Computed properties of Lu2Si4TaNbO16 (P-4m2)

Lu2Si4TaNbO16 was modelled from LuSi2NbO8 (I-4m2; itself made from HfSiO4 by substitution) by replacing 50% of the Nb by Ta in an ordered pattern.

How was it computed?
Structure relaxed by PBE in the program Quantum ESPRESSO. Also run on that structure: the hybrid HSE06@PBE (GPAW). Relaxed separately: the machine-learned potential MACE-MPA-0.

Computing times, on virtual CPUs of a shared server
Method | k-points | One run
PBE (Quantum ESPRESSO) | 4×3×3 | 3.4 min on 6 CPUs
r2SCAN (VASP) | 4×3×3 | not given
HSE06@PBE (GPAW) | 2×2×2 | not given
MACE-MPA-0 | n/a | 1 s on 1 CPU
One run is the wall time to compute the 24-atom cell from scratch, at fixed geometry with those k-points, plus any analysis of its bands, orbitals and charges, which differs between methods.

PBE (Quantum ESPRESSO): With a pseudopotential that has Lu's f shell in the core, Lu's bonds to O and F come out up to 2% shorter than in all-electron runs with the same functional, and volumes up to 6% smaller.

Where are the atoms?
The crystal is tetragonal (P-4m2). Its primitive cell in fractional coordinates:
a, b, c = 5.962, 6.634, 6.634 Å; α, β, γ = 90°, 90°, 90°
O 0.8104 0.5 0.6773
O 0.3097 0 0.1769
O 0.0771 0.3065 0
O 0.5775 0.8071 0.5
O 0.0771 0.6935 0
O 0.5775 0.1929 0.5
O 0.3097 0 0.8231
O 0.8104 0.5 0.3227
O 0.1896 0.6773 0.5
O 0.6903 0.1769 0
O 0.4225 0.5 0.8071
O 0.9229 0 0.3065
O 0.4225 0.5 0.1929
O 0.9229 0 0.6935
O 0.6903 0.8231 0
O 0.1896 0.3227 0.5
Si 0.2493 0.5 0
Si 0.7507 0 0.5
Si 0.5 0 0
Si 0 0.5 0.5
Ta 0 0 0
Nb 0.5 0.5 0.5
Lu 0.2509 0 0.5
Lu 0.7491 0.5 0

What does the calculation predict?
Method | Band gap (eV) | Formation energy (eV/atom) | Volume per atom (Å³) | Bulk modulus (GPa)
PBE | 2.75 | −2.936 | 10.93 | n/a
HSE06@PBE | 4.81 | n/a | n/a | n/a
MACE-MPA-0 | n/a | −3.105 | 11.12 | 203

In PBE the gap is indirect; the valence edge is mainly O p; the conduction edge is mainly Nb d.

What is known of its stability?
At 0 K, MACE-MPA-0 finds no imaginary vibration at the zone centre.